Crystal record: NbSeTe (P63mc)

This crystal was built from MoSeTe (P63mc; itself made from MoTe2 by substitution) by replacing Mo by Nb.

Method
The geometry is from rev-vdW-DF2 (VASP, 450 eV cutoff) under symmetry constraints.

Computing times, on virtual CPUs of a shared server
Method | k-points | One run
rev-vdW-DF2 (VASP) | 13×13×3 | 2.5 min on 1 CPU
TPSS (VASP) | 13×13×3 | 5.6 min on 2 CPUs
One run is the wall time to compute the 6-atom cell from scratch, at fixed geometry with those k-points, plus any analysis of its bands, orbitals and charges, which differs between methods.

The density of states is a broadened average over interpolated bands, and can be 20% or more from the value at the Fermi level itself.

Structure
data_NbSeTe
_symmetry_space_group_name_H-M 'P63mc'
_symmetry_Int_Tables_number 186
_cell_length_a 3.556
_cell_length_b 3.556
_cell_length_c 13.426
_cell_angle_alpha 90
_cell_angle_beta 90
_cell_angle_gamma 120
loop_
_atom_site_label
_atom_site_fract_x
_atom_site_fract_y
_atom_site_fract_z
Se1 0.6667 0.3333 0.1229
Nb1 0.3333 0.6667 0.2419
Te1 0.6667 0.3333 0.3852

Properties
Property | rev-vdW-DF2
Formation energy (eV/atom) | −0.645
Volume per atom (Å³) | 24.51
Bulk modulus (GPa) | 41
Density of states at E_F (states/eV per atom) | 1.02
Shear modulus (GPa) | 20

It has no band gap in rev-vdW-DF2, and the states at the Fermi level are mainly Nb d.

Experiment
A sample of this composition has been made, with a cell that fits P-3m1 (Yan et al., 2019).